Li3Al2GaO6 (P31m)

Li3Al2GaO6 was derived from CuAlO2 (P3m1; itself made from ZnO by substitution) by replacing Cu by Li, then replacing 33.3% of the Al by Ga in an ordered pattern.

We optimised the atoms and lattice with plane-wave PBE in VASP, keeping the symmetry. We then ran the hybrid PBE0@PBE (GPAW) on the result. For comparison we relaxed it with the machine-learned potential MACE-MPA-0.

Computing times, on virtual CPUs of a shared server
Method | k-points | One run
PBE (VASP) | 6×6×6 | not given
LAK (VASP) | 6×6×6 | not given
PBE0@PBE (GPAW) | 3×3×3 | 82 s on 2 CPUs
MACE-MPA-0 | n/a | under 1 s on 1 CPU
One run is the wall time to compute the 12-atom cell from scratch, at fixed geometry with those k-points, plus any analysis of its bands, orbitals and charges, which differs between methods.

data_Li3Al2GaO6
_symmetry_space_group_name_H-M 'P31m'
_symmetry_Int_Tables_number 157
_cell_length_a 5.359
_cell_length_b 5.359
_cell_length_c 5.107
_cell_angle_alpha 90
_cell_angle_beta 90
_cell_angle_gamma 120
loop_
_atom_site_label
_atom_site_fract_x
_atom_site_fract_y
_atom_site_fract_z
O1 0 0 0.8801
O2 0.3333 0.6667 0.8517
O3 0 0.6533 0.3943
Ga1 0 0 0.5345
Al1 0.3333 0.6667 0.52
Li1 0 0.6586 0.9803

Li has 4 O at 1.88 to 2.11 Å; Al has 4 O at 1.69 to 1.87 Å; Ga has 4 O at 1.77 to 1.99 Å.

Property | Method and value
Band gap (eV) | PBE gives 1.37, PBE0@PBE gives 3.78
Formation energy (eV/atom) | PBE gives −2.287, MACE-MPA-0 gives −2.416
Volume per atom (Å³) | PBE gives 10.58, MACE-MPA-0 gives 10.60
Mean static permittivity | PBE gives 8.5
Bulk modulus (GPa) | PBE gives 85, MACE-MPA-0 gives 94
Harmonic-mean electron mass (m_e) | PBE gives 0.380

In PBE the gap is direct in this ordered cell; the valence edge is mainly O p; the conduction edge is mainly O s and Ga s.

At 0 K, PBE finds no imaginary vibration at the zone centre.